Relaxed structures: FeCo6Pd

Films of FeCo6Pd with (11-20) faces were cut to different thicknesses. Each has the bulk's composition, and bare surfaces. The in-plane lattice was held at the bulk's, and all atoms relaxed.

FeCo6Pd (P3m1), spin-polarized, relaxed in r2SCAN:
{"group": "P3m1", "cell": {"a": 2.538, "c": 16.545}, "sites": [["Co", "1a", 0, 0, 0.1768], ["Co", "1a", 0, 0, 0.4451], ["Co", "1a", 0, 0, 0.9359], ["Co", "1c", "2/3", "1/3", 0.0606], ["Co", "1c", "2/3", "1/3", 0.5616], ["Co", "1c", "2/3", "1/3", 0.8189], ["Fe", "1a", 0, 0, 0.6904], ["Pd", "1c", "2/3", "1/3", 0.3109]]}

The (11-20) surface of FeCo6Pd (P3m1), 3.8 Å film, spin-polarized, relaxed in PBEsol:
24
Lattice="16.2614 0 0 0 4.3561 0 0 0 15.515" pbc="T T F"
Pd 11.183 0.71 6.334
Co 15.316 0.632 6.621
Co 3.032 0.68 6.617
Co 7.063 0.673 6.614
Fe 5.03 3.58 6.552
Co 1.063 3.705 6.618
Co 9.005 3.718 6.631
Co 13.347 3.738 6.647
Fe 5.045 1.318 7.758
Co 1.049 1.481 7.758
Co 9.018 1.499 7.758
Co 13.359 1.52 7.758
Co 3.027 2.929 7.758
Co 7.049 2.918 7.758
Pd 11.171 2.876 7.758
Co 15.339 2.858 7.758
Co 15.316 0.632 8.894
Co 3.032 0.68 8.898
Co 7.063 0.673 8.901
Co 1.063 3.705 8.897
Co 9.005 3.718 8.884
Co 13.347 3.738 8.868
Fe 5.03 3.58 8.963
Pd 11.183 0.71 9.181

The (11-20) surface of FeCo6Pd (P3m1), 3.8 Å film, spin-polarized, relaxed in r2SCAN:
24
Lattice="16.5397 0 0 0 4.3958 0 0 0 15.515" pbc="T T F"
Pd 11.384 0.79 6.306
Fe 5.155 3.531 6.548
Co 3.087 0.611 6.629
Co 7.186 0.68 6.631
Co 15.564 0.702 6.624
Co 0.998 3.661 6.632
Co 9.244 3.775 6.603
Co 13.557 3.834 6.59
Fe 5.121 1.281 7.758
Co 1.077 1.418 7.758
Co 9.196 1.531 7.758
Co 13.571 1.557 7.758
Co 3.048 2.906 7.758
Co 7.244 2.964 7.758
Pd 11.397 2.965 7.758
Co 15.474 2.959 7.758
Co 3.087 0.611 8.886
Co 7.186 0.68 8.884
Co 15.564 0.702 8.891
Co 0.998 3.661 8.884
Co 9.244 3.775 8.912
Co 13.557 3.834 8.925
Fe 5.155 3.531 8.967
Pd 11.384 0.79 9.209

The (11-20) surface of FeCo6Pd (P3m1), 5.0 Å film, spin-polarized, relaxed in PBEsol:
32
Lattice="16.2614 0 0 0 4.3561 0 0 0 16.7726" pbc="T T F"
Pd 11.184 0.726 6.245
Fe 5.05 3.618 6.614
Co 15.313 0.628 6.708
Co 3.021 0.676 6.696
Co 7.07 0.686 6.687
Co 1.042 3.696 6.703
Co 9.014 3.719 6.684
Co 13.347 3.729 6.694
Fe 5.044 1.386 7.733
Co 1.044 1.49 7.721
Co 9.053 1.484 7.716
Co 13.319 1.493 7.709
Co 15.294 2.837 7.721
Co 3.029 2.887 7.708
Co 7.085 2.886 7.719
Pd 11.181 2.908 7.677
Fe 5.044 3.564 9.039
Co 3.029 0.709 9.064
Co 7.085 0.708 9.053
Pd 11.181 0.73 9.096
Co 15.294 0.659 9.052
Co 1.044 3.668 9.051
Co 9.053 3.662 9.057
Co 13.319 3.671 9.064
Co 1.042 1.518 10.07
Co 9.014 1.541 10.089
Co 13.347 1.551 10.079
Co 15.313 2.806 10.065
Co 3.021 2.854 10.077
Co 7.07 2.865 10.086
Fe 5.05 1.44 10.159
Pd 11.184 2.904 10.527

The (11-20) surface of FeCo6Pd (P3m1), 5.0 Å film, spin-polarized, relaxed in r2SCAN:
32
Lattice="16.5397 0 0 0 4.3958 0 0 0 16.7726" pbc="T T F"
Pd 11.382 0.715 6.229
Fe 5.144 3.564 6.545
Co 3.073 0.697 6.69
Co 7.21 0.702 6.678
Co 15.537 0.679 6.701
Co 1.047 3.733 6.7
Co 9.215 3.766 6.655
Co 13.556 3.755 6.657
Fe 5.145 1.332 7.724
Co 1.047 1.501 7.715
Co 9.205 1.513 7.697
Co 13.54 1.495 7.695
Co 3.071 2.945 7.685
Pd 11.377 2.906 7.682
Co 15.535 2.912 7.708
Co 7.233 2.954 7.689
Fe 5.145 3.53 9.048
Co 3.071 0.747 9.088
Pd 11.377 0.708 9.091
Co 15.535 0.714 9.064
Co 7.233 0.756 9.083
Co 1.047 3.699 9.058
Co 9.205 3.711 9.076
Co 13.54 3.693 9.077
Co 1.047 1.535 10.073
Co 9.215 1.568 10.117
Co 13.556 1.557 10.115
Co 3.073 2.895 10.083
Co 7.21 2.9 10.095
Co 15.537 2.877 10.072
Fe 5.144 1.366 10.227
Pd 11.382 2.912 10.543

The (11-20) surface of FeCo6Pd (P3m1), 6.3 Å film, spin-polarized, relaxed in PBEsol:
40
Lattice="16.2614 0 0 0 4.3561 0 0 0 18.0301" pbc="T T F"
Pd 11.192 0.718 6.207
Fe 5.034 3.6 6.599
Co 3.022 0.687 6.671
Co 7.043 0.686 6.659
Co 15.326 0.665 6.666
Co 1.044 3.675 6.673
Co 9.01 3.702 6.662
Co 13.364 3.712 6.67
Pd 11.186 2.895 7.604
Fe 5.041 1.373 7.748
Co 9.024 1.471 7.731
Co 13.356 1.48 7.735
Co 3.009 2.914 7.75
Co 1.044 1.477 7.758
Co 7.081 2.916 7.751
Co 15.307 2.882 7.755
Co 3.006 0.732 9.015
Co 7.107 0.73 9.015
Pd 11.186 0.728 9.015
Co 15.3 0.726 9.015
Co 1.042 3.649 9.015
Fe 5.04 3.591 9.015
Co 9.037 3.626 9.015
Co 13.346 3.636 9.015
Fe 5.041 1.373 10.282
Co 1.044 1.477 10.272
Co 9.024 1.471 10.299
Co 13.356 1.48 10.295
Co 3.009 2.914 10.281
Co 7.081 2.916 10.279
Co 15.307 2.882 10.275
Pd 11.186 2.895 10.426
Co 3.022 0.687 11.359
Co 7.043 0.686 11.371
Co 15.326 0.665 11.364
Fe 5.034 3.6 11.431
Co 1.044 3.675 11.357
Co 9.01 3.702 11.368
Co 13.364 3.712 11.361
Pd 11.192 0.718 11.823

The (11-20) surface of FeCo6Pd (P3m1), 6.3 Å film, spin-polarized, relaxed in r2SCAN:
40
Lattice="16.5397 0 0 0 4.3958 0 0 0 18.0301" pbc="T T F"
Pd 11.393 0.725 6.18
Fe 5.125 3.555 6.559
Co 9.229 3.759 6.646
Co 13.556 3.767 6.645
Co 3.064 0.675 6.684
Co 7.171 0.663 6.676
Co 15.581 0.713 6.677
Co 1.024 3.685 6.685
Pd 11.39 2.91 7.596
Fe 5.129 1.355 7.733
Co 9.187 1.512 7.724
Co 13.587 1.505 7.731
Co 3.044 2.94 7.736
Co 7.25 2.94 7.738
Co 15.521 2.943 7.75
Co 1.053 1.483 7.752
Co 3.025 0.747 9.015
Pd 11.386 0.727 9.015
Co 15.536 0.739 9.015
Co 7.267 0.758 9.015
Fe 5.148 3.612 9.015
Co 1.048 3.688 9.015
Co 9.216 3.698 9.015
Co 13.566 3.692 9.015
Fe 5.129 1.355 10.297
Co 1.053 1.483 10.278
Co 9.187 1.512 10.306
Co 13.587 1.505 10.299
Co 3.044 2.94 10.294
Co 7.25 2.94 10.292
Co 15.521 2.943 10.281
Pd 11.39 2.91 10.434
Co 3.064 0.675 11.346
Co 1.024 3.685 11.345
Co 7.171 0.663 11.354
Co 15.581 0.713 11.353
Co 9.229 3.759 11.384
Co 13.556 3.767 11.385
Fe 5.125 3.555 11.472
Pd 11.393 0.725 11.85
